Relaxed structures: Mo2SBr2

One point defect at a time was put into Mo2SBr2: S vacancy (4-fold site); S interstitial; O interstitial. The perfect cell has 30 atoms. Its lattice was held, and the atoms relaxed.

Mo2SBr2 (Cmcm), relaxed in r2SCAN+D3(BJ):
{"group": "Cmcm", "cell": {"a": 17.397, "b": 6.614, "c": 11.968}, "sites": [["Br", "8g", 0.1805, 0.2039, 0.25], ["Br", "16h", 0.1511, 0.2557, 0.5647], ["Mo", "8f", 0, 0.2549, 0.5611], ["Mo", "16h", 0.0758, 0.0846, 0.1011], ["S", "4c", 0, 0.0893, 0.75], ["S", "8f", 0, 0.3835, 0.1285]]}

Mo2SBr2 (Cmcm), relaxed in rVV10:
{"group": "Cmcm", "cell": {"a": 17.376, "b": 6.69, "c": 12.132}, "sites": [["Br", "8g", 0.1836, 0.2059, 0.25], ["Br", "16h", 0.1536, 0.2573, 0.5648], ["Mo", "8f", 0, 0.2564, 0.5611], ["Mo", "16h", 0.0772, 0.0849, 0.1015], ["S", "4c", 0, 0.09, 0.75], ["S", "8f", 0, 0.3833, 0.1291]]}

Mo2SBr2 (Cmcm), relaxed in r2SCAN+D3(BJ)-ATM:
{"group": "Cmcm", "cell": {"a": 17.549, "b": 6.628, "c": 11.983}, "sites": [["Br", "8g", 0.179, 0.2029, 0.25], ["Br", "16h", 0.1499, 0.2551, 0.5647], ["Mo", "8f", 0, 0.2546, 0.5612], ["Mo", "16h", 0.0751, 0.0845, 0.1009], ["S", "4c", 0, 0.0888, 0.75], ["S", "8f", 0, 0.3833, 0.1281]]}

A neutral S vacancy (4-fold site) in Mo2SBr2 (Cmcm), 30-atom cell, relaxed in r2SCAN+D3(BJ):
29
Lattice="0 -6.6141 0 -8.6984 3.3071 0 0 0 -11.968" pbc="T T T"
Br -2.615 -4.863 -11.155
Mo 0 -4.927 -11.18
Br -6.084 -1.556 -11.155
Mo -1.258 -0.594 -10.77
Mo -7.44 2.713 -10.77
S 0 -6.038 -8.976
Br -3.052 -1.481 -9.022
Br -5.646 1.826 -9.022
S 0 -2.539 -7.615
Mo -1.317 -0.564 -7.208
Mo -7.381 2.743 -7.208
Br -2.637 -4.933 -6.784
Br -6.062 -1.626 -6.784
Mo 0 -4.924 -6.727
Mo 0 -1.688 -5.277
Br -2.625 -1.693 -5.221
Br -6.074 1.614 -5.221
Mo -1.313 -6.053 -4.79
Mo -7.386 -2.746 -4.79
S 0 -4.072 -4.45
Br -3.125 -5.265 -2.985
Br -5.574 -1.958 -2.985
S 0 -0.557 -2.996
S 0 -4.032 -1.443
Mo -1.311 -6.017 -1.172
Mo -7.387 -2.71 -1.172
Br -2.615 -1.656 -0.771
Br -6.084 1.651 -0.771
Mo 0 -1.662 -0.679

A neutral S vacancy (4-fold site) in Mo2SBr2 (Cmcm), 30-atom cell, relaxed in rVV10:
29
Lattice="0 -6.6896 0 -8.6879 3.3448 0 0 0 -12.1318" pbc="T T T"
Mo 0 -4.971 -11.331
Br -2.655 -4.9 -11.308
Br -6.033 -1.555 -11.308
Mo -1.28 -0.605 -10.909
Mo -7.408 2.74 -10.909
S 0 -6.098 -9.1
Br -3.098 -1.516 -9.146
Br -5.59 1.829 -9.146
S 0 -2.564 -7.728
Mo -1.341 -0.571 -7.313
Mo -7.347 2.774 -7.313
Br -2.677 -4.977 -6.879
Br -6.011 -1.632 -6.879
Mo 0 -4.969 -6.819
Mo 0 -1.715 -5.352
Br -2.665 -1.721 -5.294
Br -6.023 1.624 -5.294
Mo -1.336 -6.119 -4.852
Mo -7.352 -2.774 -4.852
S 0 -4.118 -4.502
Br -3.176 -5.316 -3.024
Br -5.512 -1.971 -3.024
S 0 -0.568 -3.039
S 0 -4.085 -1.47
Mo -1.335 -6.087 -1.19
Mo -7.353 -2.742 -1.19
Br -2.654 -1.686 -0.778
Br -6.033 1.659 -0.778
Mo 0 -1.695 -0.684

A neutral S vacancy (4-fold site) in Mo2SBr2 (Cmcm), 30-atom cell, relaxed in r2SCAN+D3(BJ)-ATM:
29
Lattice="0 -6.6278 0 -8.7743 3.3139 0 0 0 -11.9833" pbc="T T T"
Br -2.617 -4.876 -11.171
Mo 0 -4.942 -11.194
Br -6.158 -1.562 -11.171
Mo -1.258 -0.595 -10.786
Mo -7.516 2.719 -10.786
S 0 -6.055 -8.988
Br -3.054 -1.477 -9.034
Br -5.72 1.837 -9.034
S 0 -2.543 -7.618
Mo -1.317 -0.565 -7.215
Mo -7.458 2.749 -7.215
Br -2.638 -4.947 -6.791
Br -6.136 -1.633 -6.791
Mo 0 -4.937 -6.735
Mo 0 -1.689 -5.283
Br -2.627 -1.693 -5.228
Br -6.147 1.621 -5.228
Mo -1.312 -6.066 -4.797
Mo -7.462 -2.752 -4.797
S 0 -4.082 -4.459
Br -3.127 -5.281 -2.989
Br -5.647 -1.967 -2.989
S 0 -0.554 -3
S 0 -4.042 -1.44
Mo -1.311 -6.03 -1.173
Mo -7.464 -2.716 -1.173
Br -2.617 -1.655 -0.772
Br -6.158 1.659 -0.772
Mo 0 -1.663 -0.681

A neutral S interstitial in Mo2SBr2 (Cmcm), 30-atom cell, relaxed in r2SCAN+D3(BJ):
31
Lattice="0 -6.6141 0 -8.6984 3.3071 0 0 0 -11.968" pbc="T T T"
Mo -0.01 -4.963 -11.231
Br -2.643 -4.937 -11.207
Br -6.078 -1.676 -11.196
Mo -1.353 -0.582 -10.756
Mo -7.418 2.709 -10.718
S -0.047 -2.573 -10.412
S -0.051 -6.03 -8.976
Br -3.185 -1.351 -8.976
Br -5.575 1.915 -8.976
S -0.047 -2.573 -7.54
Mo -1.353 -0.582 -7.196
Mo -7.418 2.709 -7.235
Br -6.078 -1.676 -6.756
Mo -0.01 -4.963 -6.721
Br -2.643 -4.937 -6.745
Mo -0.031 -1.741 -5.276
Br -6.108 1.549 -5.338
Br -2.642 -1.707 -5.213
Mo -1.317 -6.073 -4.772
Mo -7.39 -2.844 -4.787
S -8.648 -0.82 -4.449
Br -2.979 -4.929 -2.992
S -5.701 -2.585 -2.992
S -0.037 -0.667 -2.992
Br -4.988 -0.508 -2.992
S -8.648 -0.82 -1.535
Mo -1.317 -6.073 -1.212
Mo -7.39 -2.844 -1.197
Br -2.642 -1.707 -0.771
Mo -0.031 -1.741 -0.708
Br -6.108 1.549 -0.646

A neutral S interstitial in Mo2SBr2 (Cmcm), 30-atom cell, relaxed in rVV10:
31
Lattice="0 -6.6896 0 -8.6879 3.3448 0 0 0 -12.1318" pbc="T T T"
Br -2.683 -4.985 -11.356
Mo -0.01 -5.012 -11.383
Br -6.029 -1.687 -11.349
Mo -1.377 -0.592 -10.896
Mo -7.385 2.737 -10.857
S -0.047 -2.603 -10.546
S -0.053 -6.094 -9.099
Br -3.237 -1.383 -9.099
Br -5.512 1.925 -9.099
S -0.047 -2.603 -7.652
Mo -1.377 -0.592 -7.302
Mo -7.385 2.737 -7.341
Br -2.683 -4.985 -6.842
Mo -0.01 -5.012 -6.815
Br -6.029 -1.687 -6.849
Mo -0.031 -1.773 -5.35
Br -6.06 1.554 -5.417
Br -2.681 -1.738 -5.287
Mo -1.34 -6.141 -4.835
Mo -7.358 -2.879 -4.847
S -8.635 -0.834 -4.504
Br -3.006 -4.93 -3.033
S -5.656 -2.622 -3.033
S -0.046 -0.683 -3.033
Br -4.97 -0.477 -3.033
S -8.635 -0.834 -1.562
Mo -1.34 -6.141 -1.231
Mo -7.358 -2.879 -1.219
Br -2.681 -1.738 -0.778
Mo -0.031 -1.773 -0.716
Br -6.06 1.554 -0.649

A neutral S interstitial in Mo2SBr2 (Cmcm), 30-atom cell, relaxed in r2SCAN+D3(BJ)-ATM:
31
Lattice="0 -6.6278 0 -8.7743 3.3139 0 0 0 -11.9833" pbc="T T T"
Br -2.644 -4.95 -11.223
Mo -0.009 -4.975 -11.245
Br -6.151 -1.683 -11.212
Mo -1.352 -0.582 -10.771
Mo -7.494 2.715 -10.735
S -0.047 -2.577 -10.43
S -0.05 -6.047 -8.987
Br -3.186 -1.347 -8.987
Br -5.65 1.925 -8.987
S -0.047 -2.577 -7.545
Mo -1.352 -0.582 -7.203
Mo -7.494 2.715 -7.24
Br -2.644 -4.95 -6.752
Br -6.151 -1.683 -6.763
Mo -0.009 -4.975 -6.73
Mo -0.031 -1.741 -5.281
Br -6.183 1.555 -5.339
Br -2.645 -1.705 -5.219
Mo -1.317 -6.086 -4.779
Mo -7.466 -2.848 -4.794
S -8.726 -0.822 -4.458
Br -2.991 -4.961 -2.996
S -5.775 -2.588 -2.996
S -0.037 -0.663 -2.996
Br -5.026 -0.521 -2.996
S -8.726 -0.822 -1.534
Mo -1.317 -6.086 -1.212
Mo -7.466 -2.848 -1.198
Br -2.645 -1.705 -0.772
Mo -0.031 -1.741 -0.711
Br -6.183 1.555 -0.652

A neutral O interstitial in Mo2SBr2 (Cmcm), 30-atom cell, relaxed in r2SCAN+D3(BJ):
31
Lattice="0 -6.6141 0 -8.6984 3.3071 0 0 0 -11.968" pbc="T T T"
Br -6.05 -1.567 -11.357
Mo -8.681 -1.589 -11.241
Br -2.61 -4.918 -11.1
Mo -7.327 -3.816 -10.807
Mo -1.256 -0.539 -10.691
S -8.606 0.801 -10.412
S -8.578 -2.663 -8.976
Br -3.098 -1.362 -8.976
Br -5.498 2.081 -8.976
S -8.606 0.801 -7.54
Mo -1.256 -0.539 -7.261
Mo -7.327 -3.816 -7.145
Br -2.61 -4.918 -6.852
Mo -8.681 -1.589 -6.711
Br -6.05 -1.567 -6.595
Br -2.617 -1.703 -5.401
Mo -0.018 -1.679 -5.276
Br -6.096 1.662 -5.105
Mo -1.376 -6.069 -4.834
Mo -7.475 -2.727 -4.695
S -0.117 -4.061 -4.444
Br -4.586 -2.329 -2.992
O -6.413 -2.04 -2.992
S -0.157 -0.62 -2.992
Br -3.193 1.177 -2.992
S -0.117 -4.061 -1.54
Mo -7.475 -2.727 -1.289
Mo -1.376 -6.069 -1.15
Br -6.096 1.662 -0.879
Mo -0.018 -1.679 -0.708
Br -2.617 -1.703 -0.583

A neutral O interstitial in Mo2SBr2 (Cmcm), 30-atom cell, relaxed in rVV10:
31
Lattice="0 -6.6896 0 -8.6879 3.3448 0 0 0 -12.1318" pbc="T T T"
Br -6 -1.564 -11.521
Mo -8.666 -1.588 -11.395
Br -2.647 -4.954 -11.251
Mo -7.29 -3.85 -10.951
Mo -1.274 -0.537 -10.824
S -8.589 0.822 -10.543
Br -5.433 -4.58 -9.099
S -8.557 -2.671 -9.099
Br -3.155 -1.373 -9.099
S -8.589 0.822 -7.654
Mo -1.274 -0.537 -7.374
Mo -7.29 -3.85 -7.246
Br -2.647 -4.954 -6.947
Mo -8.666 -1.588 -6.802
Br -6 -1.564 -6.676
Br -2.657 -1.72 -5.5
Mo -0.02 -1.702 -5.352
Br -6.055 1.67 -5.181
Mo -1.401 -6.137 -4.9
Mo -7.445 -2.749 -4.742
S -0.13 -4.103 -4.499
Br -4.503 -2.526 -3.033
O -6.392 -2.028 -3.033
S -0.168 -0.638 -3.033
Br -3.259 1.124 -3.033
S -0.13 -4.103 -1.567
Mo -7.445 -2.749 -1.324
Mo -1.401 -6.137 -1.165
Br -6.055 1.67 -0.885
Mo -0.02 -1.702 -0.714
Br -2.657 -1.72 -0.566
